Relaxed structures: In2Ga5N7

In In2Ga5N7, every Ga atom was replaced by Al or Sc. Each began in the structure of In2Ga5N7, and the atoms and the lattice relaxed within its symmetry.

In2Al5N7 (I-4m2), held on the lattice of In2Ga5N7, relaxed in PBEsol (VASP):
{"group": "I-4m2", "cell": {"a": 3.267, "c": 32.66}, "sites": [["Al", "2a", 0, 0, 0], ["Al", "4e", 0, 0, 0.1515], ["Al", "4e", 0, 0, 0.2828], ["In", "4e", 0, 0, 0.4242], ["N", "2d", 0, 0.5, 0.75], ["N", "4f", 0, 0.5, 0.0321], ["N", "4f", 0, 0.5, 0.1844], ["N", "4f", 0, 0.5, 0.6194]]}
